Relaxed structures: YScN2

Films of YScN2 with (10-10) faces were cut to different thicknesses. Each has the bulk's composition, and bare surfaces. Indices refer to the conventional cell of the ordered crystal (R-3m). On the cubic axes of the simpler crystal in which Sc and Y aren't told apart, (10-10) is of the type {211}. The in-plane lattice was held at the bulk's, and all atoms relaxed.

The (10-10) surface of YScN2 (R-3m), 3.8 Å film, relaxed in r2SCAN:
16
Lattice="3.3253 0 0 0 16.2868 0 0 0 15.8586" pbc="T T F"
Y 1.663 4.81 6.692
N 0 14.089 6.833
N 0 6.233 6.928
Sc 1.663 12.828 6.918
Y 1.663 0.032 7.061
N 1.663 2.335 7.08
N 1.663 10.614 7.368
Sc 1.663 8.434 7.539
Sc 0 2.424 8.32
N 0 0.243 8.491
N 0 8.523 8.779
Y 0 10.826 8.797
N 1.663 4.625 8.93
Sc 0 14.317 8.941
N 1.663 13.056 9.026
Y 0 6.048 9.167

The (10-10) surface of YScN2 (R-3m), 3.8 Å film, relaxed in PBEsol:
16
Lattice="3.3009 0 0 0 16.1623 0 0 0 15.8586" pbc="T T F"
Y 1.65 4.768 6.698
N 0 13.996 6.845
N 0 6.195 6.94
Sc 1.65 12.728 6.922
Y 1.65 0.033 7.067
N 1.65 2.319 7.087
N 1.65 10.524 7.364
Sc 1.65 8.355 7.532
Sc 0 2.419 8.327
N 0 0.251 8.495
N 0 8.455 8.771
Y 0 10.742 8.791
N 1.65 4.579 8.918
Sc 0 14.209 8.937
N 1.65 12.941 9.013
Y 0 6.007 9.161

The (10-10) surface of YScN2 (R-3m), 4.8 Å film, relaxed in r2SCAN:
20
Lattice="3.3253 0 0 0 16.2868 0 0 0 16.8115" pbc="T T F"
Sc 1.663 13.87 6.381
N 1.663 9.105 6.565
Y 0 10.423 6.652
N 0 14.873 7.094
N 1.663 1.961 7.22
Y 1.663 5.275 7.275
N 1.663 12.216 7.552
N 0 6.49 7.817
Sc 0 2.718 8.034
Y 1.663 0 8.406
Sc 1.663 8.143 8.406
Sc 0 13.569 8.777
N 0 9.796 8.995
N 1.663 4.07 9.26
Y 1.663 11.012 9.536
N 1.663 14.326 9.591
N 0 1.414 9.717
Y 0 5.864 10.159
N 1.663 7.182 10.247
Sc 1.663 2.417 10.431

The (10-10) surface of YScN2 (R-3m), 4.8 Å film, relaxed in PBEsol:
20
Lattice="3.3009 0 0 0 16.1623 0 0 0 16.8115" pbc="T T F"
Sc 1.65 13.716 6.47
N 1.65 9.062 6.589
Y 0 10.382 6.726
N 1.65 1.884 7.162
Y 1.65 5.282 7.198
N 0 14.723 7.16
N 1.65 12.106 7.691
N 0 6.48 7.794
Sc 0 2.694 7.931
Y 1.65 0 8.406
Sc 1.65 8.081 8.406
Sc 0 13.468 8.881
N 0 9.682 9.017
N 1.65 4.057 9.12
Y 1.65 10.88 9.613
N 1.65 14.278 9.649
N 0 1.439 9.651
Y 0 5.78 10.085
N 1.65 7.101 10.223
Sc 1.65 2.447 10.342

The (10-10) surface of YScN2 (R-3m), 5.7 Å film, relaxed in r2SCAN:
24
Lattice="3.3253 0 0 0 16.2868 0 0 0 17.7643" pbc="T T F"
Sc 1.663 13.594 6.472
N 1.663 2.195 6.664
N 0 14.699 6.877
Y 1.663 5.619 7.116
N 1.663 9.229 7.074
Y 0 10.522 7.401
Sc 0 2.833 7.599
Y 1.663 0.182 7.68
N 0 6.617 8.045
N 1.663 12.328 8.059
Sc 1.663 8.155 8.717
N 1.663 4.207 8.786
N 0 1.222 8.978
Sc 0 13.56 9.047
N 0 9.388 9.705
N 1.663 15.099 9.719
Y 0 5.247 10.085
Sc 1.663 2.596 10.165
Y 1.663 11.193 10.364
Y 0 16.096 10.648
N 0 12.487 10.69
N 1.663 7.016 10.887
N 0 3.234 11.1
Sc 0 8.122 11.293

The (10-10) surface of YScN2 (R-3m), 5.7 Å film, relaxed in PBEsol:
24
Lattice="3.3009 0 0 0 16.1623 0 0 0 17.7643" pbc="T T F"
Sc 1.65 13.461 6.511
N 1.65 2.144 6.693
N 0 14.567 6.93
Y 1.65 5.564 7.09
N 1.65 9.163 7.057
Y 0 10.455 7.413
Sc 0 2.809 7.612
Y 1.65 0.16 7.723
N 0 6.566 8.015
N 1.65 12.225 8.114
Sc 1.65 8.089 8.696
N 1.65 4.175 8.767
N 0 1.212 8.998
Sc 0 13.461 9.069
N 0 9.325 9.65
N 1.65 14.983 9.749
Y 0 5.227 10.042
Sc 1.65 2.579 10.152
Y 1.65 11.094 10.352
N 0 12.387 10.708
Y 0 15.985 10.674
N 1.65 6.983 10.834
N 0 3.244 11.072
Sc 0 8.089 11.253

The (10-10) surface of YScN2 (R-3m), 6.7 Å film, relaxed in r2SCAN:
28
Lattice="3.3253 0 0 0 16.2868 0 0 0 18.7172" pbc="T T F"
Y 1.663 5.651 6.523
N 1.663 1.758 6.814
N 1.663 9.527 6.786
Sc 1.663 13.77 6.817
N 0 6.728 7.387
Y 0 10.734 7.377
Sc 0 2.712 7.542
N 0 14.766 7.466
Y 1.663 0.195 8.236
N 1.663 4.255 8.184
Sc 1.663 8.246 8.226
N 1.663 12.431 8.286
N 0 9.394 9.335
N 0 1.464 9.383
Y 0 5.429 9.359
Sc 0 13.572 9.359
N 1.663 14.714 10.431
Sc 1.663 2.612 10.491
N 1.663 6.603 10.533
Y 1.663 10.663 10.481
Sc 0 8.146 11.175
Y 0 0.124 11.34
N 0 4.13 11.33
N 0 12.379 11.251
N 1.663 1.331 11.931
N 1.663 9.099 11.903
Sc 1.663 13.374 11.9
Y 1.663 5.206 12.194

The (10-10) surface of YScN2 (R-3m), 6.7 Å film, relaxed in PBEsol:
28
Lattice="3.3009 0 0 0 16.1623 0 0 0 18.7172" pbc="T T F"
Y 1.65 5.587 6.537
N 1.65 1.731 6.841
N 1.65 9.426 6.805
Sc 1.65 13.639 6.824
N 0 6.661 7.397
Y 0 10.646 7.378
N 0 14.639 7.479
Sc 0 2.687 7.568
N 1.65 4.199 8.211
Y 1.65 0.165 8.27
Sc 1.65 8.165 8.258
N 1.65 12.314 8.307
N 0 9.325 9.331
N 0 1.45 9.386
Y 0 5.387 9.359
Sc 0 13.469 9.359
Y 1.65 10.61 10.448
N 1.65 14.623 10.41
Sc 1.65 2.61 10.459
N 1.65 6.576 10.507
Sc 0 8.088 11.149
N 0 12.298 11.239
Y 0 0.129 11.34
N 0 4.114 11.321
N 1.65 1.349 11.912
N 1.65 9.044 11.876
Sc 1.65 13.298 11.893
Y 1.65 5.188 12.18
